Relaxed structures: TaNb2W5

One point defect at a time was put into TaNb2W5: Nb vacancy; W vacancy (next to 4 Nb, 2 Ta and 2 W). The perfect cell has 32 atoms. Its lattice was held, and the atoms relaxed.

TaNb2W5 (I4/mmm), relaxed in r2SCAN:
{"group": "I4/mmm", "cell": {"a": 4.541, "c": 12.844}, "sites": [["Nb", "4e", 0, 0, 0.2494], ["Ta", "2a", 0, 0, 0], ["W", "2b", 0, 0, 0.5], ["W", "8g", 0, 0.5, 0.1237]]}

TaNb2W5 (I4/mmm), relaxed in PBEsol:
{"group": "I4/mmm", "cell": {"a": 4.516, "c": 12.765}, "sites": [["Nb", "4e", 0, 0, 0.2496], ["Ta", "2a", 0, 0, 0], ["W", "2b", 0, 0, 0.5], ["W", "8g", 0, 0.5, 0.124]]}

A neutral Nb vacancy in TaNb2W5 (I4/mmm), 32-atom cell, relaxed in r2SCAN:
{"group": "I4mm", "cell": {"a": 6.422, "c": 25.687}, "sites": [["Nb", "2a", 0, 0, 0.3737], ["Nb", "2a", 0, 0, 0.6252], ["Nb", "2a", 0, 0, 0.8757], ["Nb", "4b", 0, 0.5, 0.1249], ["Nb", "4b", 0, 0.5, 0.3753], ["Ta", "2a", 0, 0, 0.2483], ["Ta", "2a", 0, 0, 0.75], ["Ta", "4b", 0, 0.5, 0.0008], ["W", "2a", 0, 0, 0.0012], ["W", "2a", 0, 0, 0.5001], ["W", "4b", 0, 0.5, 0.2494], ["W", "8c", 0.2465, 0.2465, 0.063], ["W", "8c", 0.2479, 0.2479, 0.1871], ["W", "8c", 0.2494, 0.2494, 0.4387], ["W", "8c", 0.2499, 0.2499, 0.8112]]}

A neutral Nb vacancy in TaNb2W5 (I4/mmm), 32-atom cell, relaxed in PBEsol:
{"group": "I4mm", "cell": {"a": 6.386, "c": 25.53}, "sites": [["Nb", "2a", 0, 0, 0.374], ["Nb", "2a", 0, 0, 0.6251], ["Nb", "2a", 0, 0, 0.8756], ["Nb", "4b", 0, 0.5, 0.125], ["Nb", "4b", 0, 0.5, 0.3752], ["Ta", "2a", 0, 0, 0.2485], ["Ta", "2a", 0, 0, 0.7498], ["Ta", "4b", 0, 0.5, 0.0007], ["W", "2a", 0, 0, 0.001], ["W", "2a", 0, 0, 0.5003], ["W", "4b", 0, 0.5, 0.2494], ["W", "8c", 0.2468, 0.2468, 0.0631], ["W", "8c", 0.2482, 0.2482, 0.187], ["W", "8c", 0.2496, 0.2496, 0.4385], ["W", "8c", 0.25, 0.25, 0.8113]]}

A neutral W vacancy (next to 4 Nb, 2 Ta and 2 W) in TaNb2W5 (I4/mmm), 32-atom cell, relaxed in r2SCAN:
31
Lattice="4.5412 4.5412 0 4.5412 -4.5412 0 0 -4.5412 -12.8436" pbc="T T T"
W 4.541 -6.812 -11.255
W 6.812 -4.541 -11.262
W 4.541 -2.271 -11.255
W 2.271 -4.541 -11.244
Nb 4.545 -4.541 -9.634
Nb 2.271 -2.272 -9.607
Nb 6.812 -2.269 -9.607
Nb 4.538 0 -9.634
W 4.541 -6.812 -7.993
W 2.271 -4.541 -7.994
W 6.812 -4.541 -7.995
W 4.541 -2.271 -7.993
W 4.569 -4.541 -6.429
Ta 2.271 -2.343 -6.375
Ta 6.812 -2.198 -6.375
W 4.513 0 -6.429
W 4.541 -2.271 -4.839
W 2.271 0 -4.832
W 4.541 2.271 -4.839
Nb 4.488 -4.541 -3.245
Nb 2.271 -2.282 -3.237
Nb 6.812 -2.259 -3.237
Nb 4.594 0 -3.245
W 4.541 -2.271 -1.61
W 2.271 0 -1.602
W 6.812 0 -1.571
W 4.541 2.271 -1.61
W 2.271 -2.266 -0.005
Ta 0.004 0 -0.012
Ta 4.538 0 -0.012
W 2.271 2.266 -0.005

A neutral W vacancy (next to 4 Nb, 2 Ta and 2 W) in TaNb2W5 (I4/mmm), 32-atom cell, relaxed in PBEsol:
31
Lattice="4.5158 4.5158 0 4.5158 -4.5158 0 0 -4.5158 -12.765" pbc="T T T"
W 4.516 -6.774 -11.183
W 2.258 -4.516 -11.174
W 6.774 -4.516 -11.189
W 4.516 -2.258 -11.183
Nb 4.518 -4.516 -9.573
Nb 2.258 -2.259 -9.551
Nb 6.774 -2.256 -9.551
Nb 4.513 0 -9.573
W 4.516 -6.774 -7.948
W 2.258 -4.516 -7.95
W 6.774 -4.516 -7.945
W 4.516 -2.258 -7.948
W 4.541 -4.516 -6.388
W 4.49 0 -6.388
Ta 2.258 -2.328 -6.336
Ta 6.774 -2.188 -6.336
W 4.516 -2.258 -4.805
W 2.258 0 -4.799
W 4.516 2.258 -4.805
Nb 4.464 -4.516 -3.228
Nb 2.258 -2.268 -3.214
Nb 6.774 -2.248 -3.214
Nb 4.567 0 -3.228
W 4.516 -2.258 -1.602
W 2.258 0 -1.6
W 6.774 0 -1.565
W 4.516 2.258 -1.602
Ta 4.519 -4.516 -0.012
W 2.258 -2.254 -0.004
Ta 4.513 0 -0.012
W 2.258 2.254 -0.004
